Relaxed structures: Ge11Si

One point defect at a time was put into Ge11Si: Ge vacancy (site 2 of 5); Li interstitial. The perfect cell has 72 atoms. Its lattice was held, and the atoms relaxed.

Ge11Si (P31m), relaxed in r2SCAN:
{"group": "P31m", "cell": {"a": 6.892, "c": 6.575}, "sites": [["Ge", "1a", 0, 0, 0.5697], ["Ge", "2b", "1/3", "2/3", 0.5617], ["Ge", "2b", "1/3", "2/3", 0.9369], ["Ge", "3c", 0, 0.6683, 0.4369], ["Ge", "3c", 0, 0.6722, 0.0615], ["Si", "1a", 0, 0, 0.9376]]}

Ge11Si (P31m), relaxed in PBEsol:
{"group": "P31m", "cell": {"a": 6.894, "c": 6.565}, "sites": [["Ge", "1a", 0, 0, 0.4301], ["Ge", "2b", "1/3", "2/3", 0.0629], ["Ge", "2b", "1/3", "2/3", 0.4385], ["Ge", "3c", 0, 0.3277, 0.9386], ["Ge", "3c", 0, 0.3316, 0.563], ["Si", "1a", 0, 0, 0.0623]]}

Ge11Si (P31m), relaxed in r2SCAN+D3(BJ)-ATM:
{"group": "P31m", "cell": {"a": 6.87, "c": 6.549}, "sites": [["Ge", "1a", 0, 0, 0.4303], ["Ge", "2b", "1/3", "2/3", 0.063], ["Ge", "2b", "1/3", "2/3", 0.4383], ["Ge", "3c", 0, 0.3279, 0.9385], ["Ge", "3c", 0, 0.3317, 0.5631], ["Si", "1a", 0, 0, 0.0624]]}

A neutral Ge vacancy (site 2 of 5) in Ge11Si (P31m), 72-atom cell, relaxed in r2SCAN:
{"group": "R3", "cell": {"a": 11.938, "c": 39.451}, "sites": [["Ge", "3a", 0, 0, 0.0942], ["Ge", "3a", 0, 0, 0.1567], ["Ge", "3a", 0, 0, 0.2604], ["Ge", "3a", 0, 0, 0.3228], ["Ge", "3a", 0, 0, 0.4268], ["Ge", "3a", 0, 0, 0.4893], ["Ge", "3a", 0, 0, 0.5933], ["Ge", "3a", 0, 0, 0.6557], ["Ge", "3a", 0, 0, 0.8151], ["Ge", "3a", 0, 0, 0.927], ["Ge", "3a", 0, 0, 0.9895], ["Ge", "9b", 0.0001, 0.6682, 0.6566], ["Ge", "9b", 0.0002, 0.6661, 0.2604], ["Ge", "9b", 0.0004, 0.6668, 0.4891], ["Ge", "9b", 0.001, 0.3334, 0.5951], ["Ge", "9b", 0.0055, 0.3377, 0.428], ["Ge", "9b", 0.0056, 0.6683, 0.4266], ["Ge", "9b", 0.1972, 0.0979, 0.7421], ["Ge", "9b", 0.2182, 0.4423, 0.1766], ["Ge", "9b", 0.2183, 0.4419, 0.8437], ["Ge", "9b", 0.2184, 0.4425, 0.0102], ["Ge", "9b", 0.2189, 0.4432, 0.6774], ["Ge", "9b", 0.2191, 0.1069, 0.8421], ["Ge", "9b", 0.2194, 0.4447, 0.3453], ["Ge", "9b", 0.2209, 0.4437, 0.2391], ["Ge", "9b", 0.2209, 0.4439, 0.0727], ["Ge", "9b", 0.221, 0.4436, 0.9064], ["Ge", "9b", 0.2213, 0.4439, 0.7401], ["Ge", "9b", 0.2216, 0.1102, 0.9054], ["Si", "9b", 0.0001, 0.3328, 0.8226], ["Si", "9b", 0.0004, 0.3322, 0.6567]]}

A neutral Ge vacancy (site 2 of 5) in Ge11Si (P31m), 72-atom cell, relaxed in PBEsol:
{"group": "R3", "cell": {"a": 11.94, "c": 39.39}, "sites": [["Ge", "3a", 0, 0, 0.0112], ["Ge", "3a", 0, 0, 0.0737], ["Ge", "3a", 0, 0, 0.1775], ["Ge", "3a", 0, 0, 0.2402], ["Ge", "3a", 0, 0, 0.3437], ["Ge", "3a", 0, 0, 0.4062], ["Ge", "3a", 0, 0, 0.5098], ["Ge", "3a", 0, 0, 0.5724], ["Ge", "3a", 0, 0, 0.6769], ["Ge", "3a", 0, 0, 0.7394], ["Ge", "3a", 0, 0, 0.8547], ["Ge", "9b", 0.0005, 0.668, 0.8443], ["Ge", "9b", 0.0011, 0.6677, 0.7395], ["Ge", "9b", 0.0012, 0.3335, 0.7381], ["Ge", "9b", 0.0021, 0.6667, 0.6765], ["Ge", "9b", 0.0027, 0.3274, 0.9056], ["Ge", "9b", 0.0029, 0.6754, 0.907], ["Ge", "9b", 0.0913, 0.1841, 0.9237], ["Ge", "9b", 0.1055, 0.2165, 0.8248], ["Ge", "9b", 0.1075, 0.2209, 0.9874], ["Ge", "9b", 0.108, 0.5514, 0.1564], ["Ge", "9b", 0.1087, 0.5514, 0.8237], ["Ge", "9b", 0.1088, 0.5515, 0.9898], ["Ge", "9b", 0.109, 0.2236, 0.6557], ["Ge", "9b", 0.1098, 0.2212, 0.7615], ["Ge", "9b", 0.1099, 0.5542, 0.2596], ["Ge", "9b", 0.1099, 0.5539, 0.9272], ["Ge", "9b", 0.11, 0.5541, 0.0936], ["Ge", "9b", 0.11, 0.5541, 0.761], ["Si", "9b", 0.0001, 0.3321, 0.8442], ["Si", "9b", 0.0022, 0.3354, 0.6764]]}

A neutral Ge vacancy (site 2 of 5) in Ge11Si (P31m), 72-atom cell, relaxed in r2SCAN+D3(BJ)-ATM:
{"group": "R3", "cell": {"a": 11.9, "c": 39.293}, "sites": [["Ge", "3a", 0, 0, 0.0111], ["Ge", "3a", 0, 0, 0.0734], ["Ge", "3a", 0, 0, 0.1774], ["Ge", "3a", 0, 0, 0.2399], ["Ge", "3a", 0, 0, 0.3438], ["Ge", "3a", 0, 0, 0.4062], ["Ge", "3a", 0, 0, 0.51], ["Ge", "3a", 0, 0, 0.5725], ["Ge", "3a", 0, 0, 0.6771], ["Ge", "3a", 0, 0, 0.7396], ["Ge", "3a", 0, 0, 0.8521], ["Ge", "9b", 0, 0.3343, 0.4049], ["Ge", "9b", 0.0002, 0.6672, 0.8442], ["Ge", "9b", 0.0009, 0.6674, 0.7396], ["Ge", "9b", 0.0015, 0.329, 0.9054], ["Ge", "9b", 0.0016, 0.6668, 0.6767], ["Ge", "9b", 0.0016, 0.6726, 0.9067], ["Ge", "9b", 0.097, 0.1955, 0.9245], ["Ge", "9b", 0.1067, 0.2187, 0.8246], ["Ge", "9b", 0.1081, 0.2218, 0.988], ["Ge", "9b", 0.1085, 0.5517, 0.1563], ["Ge", "9b", 0.1089, 0.5516, 0.8234], ["Ge", "9b", 0.109, 0.2235, 0.6559], ["Ge", "9b", 0.1091, 0.5517, 0.9898], ["Ge", "9b", 0.1101, 0.2215, 0.7613], ["Ge", "9b", 0.1102, 0.5543, 0.0936], ["Ge", "9b", 0.1103, 0.5542, 0.7609], ["Ge", "9b", 0.1104, 0.2228, 0.2606], ["Ge", "9b", 0.1105, 0.5546, 0.2599], ["Si", "9b", 0.0007, 0.334, 0.5107], ["Si", "9b", 0.0017, 0.3346, 0.6766]]}

A neutral Li interstitial in Ge11Si (P31m), 72-atom cell, relaxed in r2SCAN:
73
Lattice="-10.3385 5.969 0 -10.3385 -5.969 0 -3.4462 -5.969 13.1504" pbc="T T T"
Si -10.339 -5.969 0.407
Ge -13.785 -3.98 0.409
Ge -6.89 -3.98 0.409
Ge -17.233 -1.993 0.396
Ge -10.338 -1.99 0.409
Ge -3.447 -1.992 0.409
Si -13.785 0.001 0.409
Si -6.895 0.004 0.395
Ge -10.335 1.99 0.396
Ge -10.341 -5.965 2.82
Ge -13.779 -0.009 2.825
Ge -6.916 0.04 2.806
Ge -13.781 -3.979 2.874
Ge -6.903 -3.979 2.877
Ge -17.251 -2.022 2.86
Ge -10.34 -1.993 2.874
Ge -3.441 -1.98 2.877
Ge -10.3 1.991 2.86
Ge -12.621 -5.962 3.707
Ge -16.077 -3.987 3.708
Ge -9.203 -3.989 3.707
Ge -19.54 -1.969 3.707
Ge -12.638 -1.986 3.707
Ge -5.778 -1.93 3.677
Ge -16.094 -0.044 3.683
Ge -9.185 -0.008 3.708
Ge -12.592 1.977 3.683
Li -4.613 -3.947 4.936
Ge -12.593 -5.962 6.17
Ge -16.092 -4.017 6.171
Ge -9.217 -4.014 6.17
Ge -12.653 -1.96 6.171
Ge -19.554 -1.945 6.169
Ge -5.786 -1.916 6.191
Ge -16.064 -0.048 6.194
Ge -9.152 -0.01 6.171
Ge -12.603 1.949 6.194
Ge -13.776 -7.951 6.994
Si -10.341 -5.966 6.992
Si -17.247 -5.942 7.004
Ge -20.636 -3.979 7.011
Ge -13.782 -3.979 6.996
Ge -6.903 -3.983 6.994
Ge -17.252 -2.025 7.011
Ge -10.34 -1.992 6.996
Si -13.78 -0.008 6.988
Ge -17.232 -5.967 9.415
Ge -10.339 -5.968 9.404
Ge -13.786 0.002 9.404
Ge -13.786 -7.961 9.463
Ge -20.675 -3.979 9.475
Ge -13.785 -3.979 9.459
Ge -6.889 -3.979 9.463
Ge -17.232 -1.991 9.475
Ge -10.339 -1.99 9.459
Ge -12.643 -9.96 10.28
Ge -16.088 -7.948 10.28
Ge -9.198 -7.945 10.284
Ge -19.518 -5.972 10.283
Ge -12.624 -5.969 10.273
Ge -5.73 -5.969 10.28
Ge -16.085 -3.99 10.283
Ge -9.196 -3.99 10.273
Ge -12.642 -1.98 10.272
Ge -12.657 -9.983 12.748
Ge -16.102 -7.925 12.749
Ge -19.487 -5.969 12.75
Ge -12.598 -5.972 12.739
Ge -5.703 -5.968 12.748
Ge -16.103 -4.015 12.75
Ge -9.206 -4.014 12.739
Ge -12.658 -1.951 12.739
Ge -9.21 -7.924 12.751

A neutral Li interstitial in Ge11Si (P31m), 72-atom cell, relaxed in PBEsol:
73
Lattice="-10.3403 5.97 0 -10.3403 -5.97 0 -3.4468 -5.97 13.1301" pbc="T T T"
Si -10.341 -5.969 0.404
Ge -13.787 -3.98 0.406
Ge -6.892 -3.981 0.409
Ge -17.236 -1.993 0.39
Ge -10.34 -1.991 0.406
Ge -3.447 -1.992 0.409
Si -13.787 0 0.409
Si -6.896 0.004 0.389
Ge -10.337 1.99 0.39
Ge -10.343 -5.965 2.814
Ge -13.783 -0.007 2.824
Ge -6.919 0.045 2.798
Ge -13.782 -3.98 2.87
Ge -6.902 -3.979 2.878
Ge -17.257 -2.026 2.853
Ge -10.343 -1.994 2.87
Ge -3.443 -1.982 2.878
Ge -10.298 1.992 2.853
Ge -12.623 -5.964 3.701
Ge -16.078 -3.988 3.701
Ge -9.204 -3.99 3.701
Ge -19.545 -1.967 3.7
Ge -12.641 -1.986 3.701
Ge -5.782 -1.926 3.67
Ge -16.099 -0.048 3.677
Ge -9.188 -0.01 3.701
Ge -12.59 1.978 3.677
Li -4.614 -3.949 4.927
Ge -12.594 -5.964 6.162
Ge -16.094 -4.019 6.162
Ge -9.219 -4.015 6.162
Ge -12.656 -1.959 6.163
Ge -19.559 -1.944 6.161
Ge -5.789 -1.914 6.181
Ge -16.069 -0.053 6.186
Ge -9.154 -0.012 6.162
Ge -12.601 1.949 6.186
Ge -13.78 -7.955 6.979
Si -10.343 -5.965 6.981
Si -17.251 -5.941 6.994
Ge -20.634 -3.98 7.003
Ge -13.783 -3.979 6.986
Ge -6.902 -3.984 6.979
Ge -17.257 -2.03 7.003
Ge -10.343 -1.993 6.986
Si -13.785 -0.004 6.972
Ge -13.789 -7.963 9.447
Ge -17.235 -5.968 9.403
Ge -10.34 -5.97 9.39
Ge -13.787 -3.98 9.448
Ge -6.89 -3.98 9.447
Ge -10.34 -1.99 9.448
Ge -13.789 0.003 9.386
Ge -20.679 -3.98 9.465
Ge -17.235 -1.991 9.465
Ge -12.646 -9.962 10.263
Ge -16.091 -7.949 10.263
Ge -9.2 -7.946 10.269
Ge -19.521 -5.973 10.268
Ge -12.626 -5.97 10.255
Ge -5.73 -5.969 10.263
Ge -16.088 -3.991 10.268
Ge -9.197 -3.991 10.255
Ge -12.645 -1.978 10.254
Ge -12.659 -9.985 12.73
Ge -16.105 -7.925 12.73
Ge -9.211 -7.926 12.735
Ge -19.489 -5.969 12.733
Ge -12.6 -5.975 12.719
Ge -5.704 -5.97 12.73
Ge -16.107 -4.017 12.733
Ge -9.207 -4.015 12.719
Ge -12.661 -1.95 12.719

A neutral Li interstitial in Ge11Si (P31m), 72-atom cell, relaxed in r2SCAN+D3(BJ)-ATM:
73
Lattice="-10.3056 5.95 0 -10.3056 -5.95 0 -3.4352 -5.95 13.0977" pbc="T T T"
Si -10.306 -5.95 0.405
Ge -13.741 -3.967 0.407
Ge -6.868 -3.967 0.408
Ge -17.178 -1.986 0.394
Ge -10.305 -1.983 0.407
Ge -3.436 -1.985 0.408
Si -13.741 0.001 0.407
Si -6.873 0.004 0.392
Ge -10.302 1.984 0.394
Ge -10.308 -5.946 2.809
Ge -17.197 -2.016 2.849
Ge -13.736 -0.009 2.815
Ge -6.894 0.04 2.795
Ge -10.267 1.985 2.849
Ge -13.737 -3.966 2.863
Ge -6.881 -3.966 2.867
Ge -10.308 -1.986 2.863
Ge -3.43 -1.975 2.867
Ge -12.581 -5.944 3.692
Ge -16.026 -3.975 3.693
Ge -9.174 -3.976 3.692
Ge -19.478 -1.963 3.692
Ge -12.598 -1.979 3.692
Ge -5.76 -1.923 3.663
Ge -16.043 -0.045 3.669
Ge -9.156 -0.008 3.693
Ge -12.551 1.971 3.669
Li -4.599 -3.935 4.916
Ge -12.553 -5.944 6.145
Ge -16.041 -4.004 6.146
Ge -9.188 -4.001 6.145
Ge -12.613 -1.954 6.147
Ge -19.492 -1.939 6.145
Ge -9.123 -0.01 6.146
Ge -5.768 -1.91 6.166
Ge -16.013 -0.049 6.169
Ge -12.562 1.943 6.169
Ge -13.733 -7.926 6.965
Si -17.192 -5.923 6.976
Si -10.308 -5.947 6.964
Ge -20.57 -3.966 6.982
Ge -13.738 -3.966 6.967
Ge -6.88 -3.97 6.965
Ge -17.197 -2.019 6.982
Ge -10.307 -1.986 6.967
Si -13.737 -0.007 6.959
Ge -13.743 -7.936 9.424
Ge -17.177 -5.948 9.378
Ge -10.306 -5.95 9.367
Ge -20.609 -3.966 9.437
Ge -13.741 -3.967 9.421
Ge -6.867 -3.967 9.424
Ge -17.177 -1.985 9.437
Ge -10.305 -1.983 9.421
Ge -13.742 0.002 9.366
Ge -12.603 -9.928 10.238
Ge -16.037 -7.923 10.238
Ge -9.168 -7.92 10.243
Ge -19.456 -5.953 10.242
Ge -12.584 -5.95 10.231
Ge -5.712 -5.95 10.238
Ge -16.034 -3.977 10.242
Ge -9.167 -3.977 10.231
Ge -12.602 -1.973 10.231
Ge -12.616 -9.951 12.697
Ge -16.05 -7.9 12.698
Ge -9.18 -7.899 12.701
Ge -12.559 -5.953 12.687
Ge -19.425 -5.95 12.699
Ge -5.686 -5.949 12.697
Ge -16.052 -4.002 12.699
Ge -9.176 -4.001 12.687
Ge -12.618 -1.945 12.687
